Sc2AlN3 (Cm)

Sc2AlN3 was built from Ga2AlN3 (Cm; itself made from GaN by substitution) by replacing Ga by Sc.

How was it computed?
The geometry is from PBEsol (VASP, 520 eV cutoff) under symmetry constraints. Single-point runs followed with r2SCAN (VASP). Values from the machine-learned potential MACE-MPA-0 follow a separate relaxation.

Computing times, on virtual CPUs of a shared server
Method | k-points | One run
PBEsol (VASP) | 9×9×4 | 3.3 min on 4 CPUs
r2SCAN (VASP) | 9×9×4 | 5.7 min on 6 CPUs
MACE-MPA-0 | n/a | under 1 s on 1 CPU
One run is the wall time to compute the 12-atom cell from scratch, at fixed geometry with those k-points, plus any analysis of its bands, orbitals and charges, which differs between methods.

The cell's proportions changed by 30% as it relaxed. In PBEsol, the conduction edge lies off the points of symmetry and was only roughly located, which at times puts the electron mass 10% or more off.

Where are the atoms?
data_Sc2AlN3
_symmetry_space_group_name_H-M 'Cm'
_symmetry_Int_Tables_number 8
_cell_length_a 10.891
_cell_length_b 3.521
_cell_length_c 7.64
_cell_angle_alpha 90
_cell_angle_beta 90.82
_cell_angle_gamma 90
loop_
_atom_site_label
_atom_site_fract_x
_atom_site_fract_y
_atom_site_fract_z
N1 0.1188 0 0.2148
N2 0.4066 0 0.255
N3 0.4652 0 0.8739
N4 0.7526 0 0.9422
N5 0.7917 0 0.538
N6 0.0642 0 0.5782
Al1 0.3166 0 0.0306
Al2 0.9682 0 0.359
Sc1 0.2444 0 0.4142
Sc2 0.6308 0 0.6981
Sc3 0.583 0 0.0929
Sc4 0.908 0 0.7531

Sc has 5 N at 2.03 to 2.34 Å.

What does the calculation predict?
Band gap (eV): PBEsol gives 1.26, r2SCAN gives 1.74
Formation energy (eV/atom): PBEsol gives −1.674, MACE-MPA-0 gives −1.600
Volume per atom (Å³): PBEsol gives 12.21, MACE-MPA-0 gives 12.38
Bulk modulus (GPa): MACE-MPA-0 gives 142
Harmonic-mean electron mass (m_e): PBEsol gives 0.571
Harmonic-mean hole mass (m_e): PBEsol gives 0.42

In PBEsol the gap is indirect; the valence edge is mainly N p; the conduction edge is mainly Sc d.

What is known of its stability?
At 0 K, MACE-MPA-0 finds no imaginary vibration in a supercell of 48 atoms.